Hexagonal Pr2Co12P7 from first principles

The starting structure is Materials Project mp-978102.

Method
VASP relaxed the atoms and the lattice in PBE, with PBE PAW potentials (P, Co, Pr_3), a 520 eV cutoff, Gaussian smearing of 0.1 eV and 4×4×7 k-points along the computed cell's own vectors. The spins are collinear and spin–orbit coupling is left out, so no moment has an orbital part. An atom's moment is the part within a sphere round it, so the atoms' moments needn't add up to the cell's. In a test, such moments on V to Ni lay typically 0.2 to 0.4 μB from measured ordered moments. In a test, a search of spin orders like the one below ended with antiparallel spins for three in four known antiferromagnets, and with parallel ones for seven in eight ferromagnets.

Computing times, on virtual CPUs of a shared Intel Xeon server
Method | k-points | Work | Runs | Total CPU time
PBE (VASP) | 4×4×7 | 1 cell of 21 atoms, relaxed | 4 | 5 h
A total includes any relaxation, mostly from another method's geometry, and further runs for band edges, spin states, other properties or references, whose cells and meshes can differ.

The 4f electrons of Pr are frozen in the core, as in Pr³⁺, so no computed moment includes theirs. By Hund's rules the free ion has 3.2 μB, from spin and orbit together, and a crystal's field can lower that. The PBE formation energy is against the pure elements, each relaxed by the same method, and has no fitted corrections. In a test on known compounds, such values lay typically 0.05 eV per atom from measured enthalpies, and over 0.18 in one case of ten. It doesn't show whether the crystal is stable against other compounds.

Structure
The crystal is hexagonal (P-6). Its 21-atom cell in JSON:
{"lattice_angstrom": [[9.099, 0.0, 0.0], [-4.5495, 7.88, 0.0], [0.0, 0.0, 3.6379]], "species": ["P", "P", "P", "P", "P", "P", "P", "Co", "Co", "Co", "Co", "Co", "Co", "Co", "Co", "Co", "Co", "Co", "Co", "Pr", "Pr"], "fractional": [[0.4377, 0.0634, 0.0], [0.9366, 0.3743, 0.0], [0.6257, 0.5623, 0.0], [0.3333, 0.6667, 0.5], [0.7346, 0.9613, 0.5], [0.0387, 0.7733, 0.5], [0.2267, 0.2654, 0.5], [0.7646, 0.7243, 0.5], [0.2757, 0.0403, 0.5], [0.9597, 0.2354, 0.5], [0.7138, 0.0974, 0.0], [0.9026, 0.6164, 0.0], [0.3836, 0.2862, 0.0], [0.4834, 0.9363, 0.5], [0.0637, 0.5471, 0.5], [0.4529, 0.5166, 0.5], [0.5635, 0.7689, 0.0], [0.2311, 0.7946, 0.0], [0.2054, 0.4365, 0.0], [0.6667, 0.3333, 0.5], [0.0, 0.0, 0.0]]}

Spin moments in μB, without the 4f electrons of Pr, in the same order of atoms:
PBE: 0.00 0.00 0.00 −0.02 0.00 0.00 0.00 0.44 0.44 0.44 0.26 0.26 0.26 0.32 0.32 0.32 0.85 0.85 0.85 0.00 0.00

Results
Net spin moment of the 21-atom cell, without the 4f electrons of Pr: PBE gives 5.39 μB
Formation energy: PBE gives −0.740 eV/atom
Volume: PBE gives 12.42 Å³ per atom

In PBE the state given has parallel spins, and no gap or one of under 0.1 eV. Its spins started with sizes of 2.5 μB on Co. The crystal was first relaxed from a start with parallel spins, and two other patterns of signs were then tried at that geometry. The first state is the one given. The nearest other had antiparallel spins that don't cancel, with a net moment of 2.34 μB for this cell, and lay 10 meV per atom of Co above it. An order that wasn't tried may lie lower. The relaxation kept the symmetry of the atoms and their starting spins. Any distortions of under 0.02 Å were then averaged out.